Relaxed structures: LiMgAs

Films of LiMgAs with (100) faces were cut to different thicknesses. Each has the bulk's composition, and bare surfaces. Indices refer to the conventional cell of the ordered crystal (P4/nmm). The in-plane lattice was held at the bulk's, and all atoms relaxed.

The (100) surface of LiMgAs (P4/nmm), 5.9 Å film, relaxed in PBEsol:
9
Lattice="3.9288 0 0 0 6.6847 0 0 0 16.9261" pbc="T T F"
Li 1.964 0.244 6.089
As 0 1.675 6.462
Mg 0 4.141 6.885
Li 0 0.094 8.463
Mg 1.964 2.114 8.463
As 1.964 5.064 8.463
Mg 0 4.141 10.041
As 0 1.675 10.464
Li 1.964 0.244 10.837

The (100) surface of LiMgAs (P4/nmm), 7.9 Å film, relaxed in PBEsol:
12
Lattice="3.9288 0 0 0 6.6847 0 0 0 18.8891" pbc="T T F"
Li 1.964 0.293 6.287
As 0 1.717 6.608
Mg 0 4.186 6.921
Li 0 0.045 8.432
Mg 1.964 2.292 8.37
As 1.964 5.076 8.353
As 0 1.609 10.536
Mg 0 4.393 10.519
Li 1.964 6.64 10.457
Mg 1.964 2.499 11.968
As 1.964 4.968 12.282
Li 0 6.391 12.602

The (100) surface of LiMgAs (P4/nmm), 9.8 Å film, relaxed in PBEsol:
15
Lattice="3.9288 0 0 0 6.6847 0 0 0 20.8522" pbc="T T F"
Li 1.964 0.271 6.177
As 0 1.698 6.496
Mg 0 4.143 6.941
Li 0 0.058 8.397
Mg 1.964 2.21 8.388
As 1.964 5.033 8.428
Li 1.964 0.025 10.426
As 0 1.648 10.426
Mg 0 4.263 10.426
As 1.964 5.033 12.424
Li 0 0.058 12.455
Mg 1.964 2.21 12.464
Mg 0 4.143 13.911
As 0 1.698 14.356
Li 1.964 0.271 14.676

The (100) surface of LiMgAs (P4/nmm), 11.8 Å film, relaxed in PBEsol:
18
Lattice="3.9288 0 0 0 6.6847 0 0 0 22.8152" pbc="T T F"
Li 1.964 0.283 6.272
As 0 1.734 6.561
Mg 0 4.196 6.92
Li 0 0.086 8.435
Mg 1.964 2.287 8.402
As 1.964 5.085 8.382
Li 1.964 0.032 10.425
As 0 1.693 10.493
Mg 0 4.334 10.462
As 1.964 4.992 12.322
Mg 1.964 2.351 12.354
Li 0 6.652 12.39
As 0 1.6 14.433
Mg 0 4.398 14.413
Li 1.964 6.599 14.38
Mg 1.964 2.488 15.896
As 1.964 4.951 16.254
Li 0 6.402 16.543
